Crystal record: Ni3Bi2PtO8 (P-1)

The starting structure is that of Pd3Bi2PtO8 (P-1), with Pd replaced by Ni.

VASP relaxed the atoms and the lattice in PBE+U, with PBE PAW potentials (O, Ni_pv, Pt, Bi), a 520 eV cutoff, Gaussian smearing of 0.05 eV, U = 6.2 eV on Ni d and 5×5×4 k-points along the computed cell's own vectors. r2SCAN was run once at that geometry, with no U, from the same starting spins. The spins are collinear and spin–orbit coupling is left out, so no moment has an orbital part. An atom's moment is the part within a sphere round it, so the atoms' moments needn't add up to the cell's. In a test, such moments on V to Ni lay typically 0.2 to 0.4 μB from measured ordered moments. In a test, a search of spin orders like the one below ended with antiparallel spins for three in four known antiferromagnets, and with parallel ones for seven in eight ferromagnets.

Computing times, on virtual CPUs of a shared Intel Xeon server
Method | k-points | Work | Runs | Total CPU time
PBE+U (VASP) | 5×5×4 | 1 cell of 14 atoms, relaxed | 25 | 47 h
r2SCAN (VASP) | 5×5×4 | 1 cell of 14 atoms, fixed geometry | 1 | 2.3 h
A total includes any relaxation, mostly from another method's geometry, and further runs for band edges, spin states, other properties or references, whose cells and meshes can differ.

The PBE+U formation energy is against the pure elements, each relaxed by the same method but with no U on Ni. It includes the fitted corrections of Wang et al. (2021) that the Materials Project uses: −0.687 eV for each O and −2.541 eV for each Ni. In a test on known compounds, such values lay typically 0.05 eV per atom from measured enthalpies, and over 0.18 in one case of ten. It doesn't show whether the crystal is stable against other compounds.

The crystal is triclinic, P-1 (No. 2), with a = 5.860 Å, b = 6.170 Å, c = 6.266 Å, α = 114.8°, β = 93.0°, γ = 113.8°. These and the sites are of the conventional cell, and the computed one has 14 atoms.

Element | Site | Position | Spin moment in PBE+U (μB) | Spin moment in r2SCAN (μB)
O | 2i | 0.6475, 0.3961, 0.2266 | 0.00 | 0.04
O | 2i | 0.1301, 0.3618, 0.0260 | 0.04 | 0.00
O | 2i | 0.4727, 0.1346, 0.7573 | 0.03 | 0.04
O | 2i | 0.1831, 0.1293, 0.3278 | 0.05 | 0.01
Ni | 1h | 1/2, 1/2, 1/2 | −1.75 | −0.01
Ni | 1d | 1/2, 0, 0 | 1.76 | 1.58
Ni | 1a | 0, 0, 0 | 1.74 | 0.18
Pt | 1e | 1/2, 1/2, 0 | −0.01 | 0.00
Bi | 2i | 0.1276, 0.7605, 0.3445 | 0.00 | 0.00

Property | Method and value
Net spin moment of the 14-atom cell | PBE+U gives 2.00 μB, r2SCAN gives 2.00 μB
Formation energy | PBE+U gives −1.218 eV/atom
Volume | PBE+U gives 12.95 Å³ per atom

In PBE+U the state given has antiparallel spins that don't cancel, and a gap at the computed k-points. Its spins started with sizes of 3 μB on Ni. The crystal was first relaxed from a start with parallel spins, and two other patterns of signs were then tried at that geometry. The lower lay 6 meV per atom of Ni below the first state, so it was relaxed in its turn and is the one given. The first had parallel spins, with a net moment of 6.00 μB for this cell. So small a difference leaves the true order open. The same was done from low starting moments on Ni, which ended 48 meV per atom higher, with no moment on Ni. The relaxation kept the symmetry of the atoms and their starting spins. Any distortions of under 0.02 Å were then averaged out. r2SCAN reached another spin state than PBE+U did.